Relaxed structures: MgCu2S2

In MgCu2S2, every Mg atom was replaced by Ca, Sr or Ba. Each began in the structure of MgCu2S2, and the atoms and the lattice relaxed within its symmetry.

MgCu2S2 (P-3m1), relaxed in HSE06 (our DFT code):
{"group": "P-3m1", "cell": {"a": 3.8, "c": 6.269}, "sites": [["Cu", "2d", "1/3", "2/3", 0.3873], ["Mg", "1a", 0, 0, 0], ["S", "2d", "1/3", "2/3", 0.7685]]}

MgCu2S2 (P-3m1), relaxed in PBEsol (our DFT code):
{"group": "P-3m1", "cell": {"a": 3.746, "c": 6.21}, "sites": [["Cu", "2d", "1/3", "2/3", 0.3876], ["Mg", "1a", 0, 0, 0], ["S", "2d", "1/3", "2/3", 0.7643]]}

MgCu2S2 (P-3m1), relaxed in r2SCAN (our DFT code):
{"group": "P-3m1", "cell": {"a": 3.769, "c": 6.278}, "sites": [["Cu", "2d", "1/3", "2/3", 0.3918], ["Mg", "1a", 0, 0, 0], ["S", "2d", "1/3", "2/3", 0.7668]]}

MgCu2S2 (P-3m1), relaxed in PBEsol+D3 (GPAW):
{"group": "P-3m1", "cell": {"a": 3.717, "c": 6.151}, "sites": [["Cu", "2d", "1/3", "2/3", 0.3883], ["Mg", "1a", 0, 0, 0], ["S", "2d", "1/3", "2/3", 0.7672]]}

MgCu2S2 (P-3m1), relaxed in mBEEF (VASP):
{"group": "P-3m1", "cell": {"a": 3.765, "c": 6.287}, "sites": [["Cu", "2d", "1/3", "2/3", 0.3975], ["Mg", "1a", 0, 0, 0], ["S", "2d", "1/3", "2/3", 0.7693]]}

MgCu2S2 (P-3m1), relaxed in rev-vdW-DF2 (CP2K):
{"group": "P-3m1", "cell": {"a": 3.786, "c": 6.308}, "sites": [["Cu", "2d", "1/3", "2/3", 0.3922], ["Mg", "1a", 0, 0, 0], ["S", "2d", "1/3", "2/3", 0.7696]]}

CaCu2S2 (P-3m1), relaxed in PBEsol (our DFT code):
{"group": "P-3m1", "cell": {"a": 3.85, "c": 6.432}, "sites": [["Ca", "1a", 0, 0, 0], ["Cu", "2d", "1/3", "2/3", 0.3728], ["S", "2d", "1/3", "2/3", 0.7403]]}

CaCu2S2 (P-3m1), relaxed in PBEsol+D3 (GPAW):
{"group": "P-3m1", "cell": {"a": 3.823, "c": 6.361}, "sites": [["Ca", "1a", 0, 0, 0], ["Cu", "2d", "1/3", "2/3", 0.3729], ["S", "2d", "1/3", "2/3", 0.7428]]}

CaCu2S2 (P-3m1), relaxed in mBEEF (VASP):
{"group": "P-3m1", "cell": {"a": 3.923, "c": 6.546}, "sites": [["Ca", "1a", 0, 0, 0], ["Cu", "2d", "1/3", "2/3", 0.3813], ["S", "2d", "1/3", "2/3", 0.7411]]}

CaCu2S2 (P-3m1), relaxed in rev-vdW-DF2 (CP2K):
{"group": "P-3m1", "cell": {"a": 3.908, "c": 6.492}, "sites": [["Ca", "1a", 0, 0, 0], ["Cu", "2d", "1/3", "2/3", 0.3706], ["S", "2d", "1/3", "2/3", 0.7433]]}

SrCu2S2 (P-3m1), relaxed in HSE06 (our DFT code):
{"group": "P-3m1", "cell": {"a": 4.018, "c": 6.759}, "sites": [["Cu", "2d", "1/3", "2/3", 0.3759], ["S", "2d", "1/3", "2/3", 0.7312], ["Sr", "1a", 0, 0, 0]]}

SrCu2S2 (P-3m1), relaxed in PBEsol (our DFT code):
{"group": "P-3m1", "cell": {"a": 3.922, "c": 6.691}, "sites": [["Cu", "2d", "1/3", "2/3", 0.3733], ["S", "2d", "1/3", "2/3", 0.7261], ["Sr", "1a", 0, 0, 0]]}

SrCu2S2 (P-3m1), relaxed in PBEsol+D3 (GPAW):
{"group": "P-3m1", "cell": {"a": 3.889, "c": 6.637}, "sites": [["Cu", "2d", "1/3", "2/3", 0.3736], ["S", "2d", "1/3", "2/3", 0.7279], ["Sr", "1a", 0, 0, 0]]}

SrCu2S2 (P-3m1), relaxed in rev-vdW-DF2 (CP2K):
{"group": "P-3m1", "cell": {"a": 3.991, "c": 6.753}, "sites": [["Cu", "2d", "1/3", "2/3", 0.3697], ["S", "2d", "1/3", "2/3", 0.7279], ["Sr", "1a", 0, 0, 0]]}

BaCu2S2 (P-3m1), relaxed in HSE06 (our DFT code):
{"group": "P-3m1", "cell": {"a": 4.094, "c": 7.061}, "sites": [["Ba", "1a", 0, 0, 0], ["Cu", "2d", "1/3", "2/3", 0.3788], ["S", "2d", "1/3", "2/3", 0.7173]]}

BaCu2S2 (P-3m1), relaxed in PBEsol (our DFT code):
{"group": "P-3m1", "cell": {"a": 3.975, "c": 7.016}, "sites": [["Ba", "1a", 0, 0, 0], ["Cu", "2d", "1/3", "2/3", 0.376], ["S", "2d", "1/3", "2/3", 0.7115]]}

BaCu2S2 (P-3m1), relaxed in r2SCAN (our DFT code):
{"group": "P-3m1", "cell": {"a": 4.041, "c": 7.097}, "sites": [["Ba", "1a", 0, 0, 0], ["Cu", "2d", "1/3", "2/3", 0.3767], ["S", "2d", "1/3", "2/3", 0.7117]]}

BaCu2S2 (P-3m1), relaxed in PBEsol+D3 (GPAW):
{"group": "P-3m1", "cell": {"a": 3.941, "c": 6.997}, "sites": [["Ba", "1a", 0, 0, 0], ["Cu", "2d", "1/3", "2/3", 0.3754], ["S", "2d", "1/3", "2/3", 0.7117]]}

BaCu2S2 (P-3m1), relaxed in mBEEF (VASP):
{"group": "P-3m1", "cell": {"a": 4.068, "c": 7.084}, "sites": [["Ba", "1a", 0, 0, 0], ["Cu", "2d", "1/3", "2/3", 0.3823], ["S", "2d", "1/3", "2/3", 0.7142]]}

BaCu2S2 (P-3m1), relaxed in rev-vdW-DF2 (CP2K):
{"group": "P-3m1", "cell": {"a": 4.056, "c": 7.087}, "sites": [["Ba", "1a", 0, 0, 0], ["Cu", "2d", "1/3", "2/3", 0.3723], ["S", "2d", "1/3", "2/3", 0.7125]]}
